Relaxed structures: NbPt

In NbPt, a fraction x of the Pt atoms was replaced by Ni. Every composition used one cell of 8 atoms with 4 of these sites, and the atoms and the lattice relaxed.

NbPt (Pmma), relaxed in r2SCAN (VASP):
{"group": "Pmma", "cell": {"a": 4.625, "b": 2.789, "c": 5.029}, "sites": [["Nb", "2e", 0.25, 0, 0.1791], ["Pt", "2f", 0.25, 0.5, 0.6743]]}

NbPt (Pmma), relaxed in PBEsol (VASP):
{"group": "Pmma", "cell": {"a": 4.589, "b": 2.773, "c": 4.99}, "sites": [["Nb", "2e", 0.25, 0, 0.1781], ["Pt", "2f", 0.25, 0.5, 0.6734]]}

Nb4NiPt3 (Fmm2), relaxed in PBEsol (VASP):
{"group": "Fmm2", "cell": {"a": 5.496, "b": 9.091, "c": 9.889}, "sites": [["Nb", "8b", 0.25, 0.25, 0.0341], ["Nb", "8d", 0.2499, 0, 0.7137], ["Ni", "4a", 0, 0, 0.4615], ["Pt", "4a", 0, 0, 0.9617], ["Pt", "8c", 0, 0.2465, 0.2906]]}

Nb2NiPt (C2/m), unstable to distortion according to a learned potential, relaxed in PBEsol (VASP):
{"group": "C2/m", "cell": {"a": 9.009, "b": 5.425, "c": 6.618, "beta": 132.37}, "sites": [["Nb", "8j", 0.0359, 0.2493, 0.8177], ["Ni", "4i", 0.2079, 0, 0.6692], ["Pt", "4i", 0.2145, 0.5, 0.6684]]}

Nb4Ni3Pt (Fmm2), unstable to distortion according to a learned potential, relaxed in PBEsol (VASP):
{"group": "Fmm2", "cell": {"a": 5.399, "b": 8.854, "c": 9.646}, "sites": [["Nb", "8b", 0.25, 0.25, 0.0329], ["Nb", "8d", 0.2487, 0, 0.2193], ["Ni", "4a", 0, 0, 0.4574], ["Ni", "8c", 0, 0.247, 0.2902], ["Pt", "4a", 0, 0, 0.9578]]}

NbNi (Pmma), relaxed in PBEsol (VASP):
{"group": "Pmma", "cell": {"a": 4.333, "b": 2.689, "c": 4.727}, "sites": [["Nb", "2e", 0.25, 0, 0.1947], ["Ni", "2f", 0.25, 0.5, 0.6678]]}
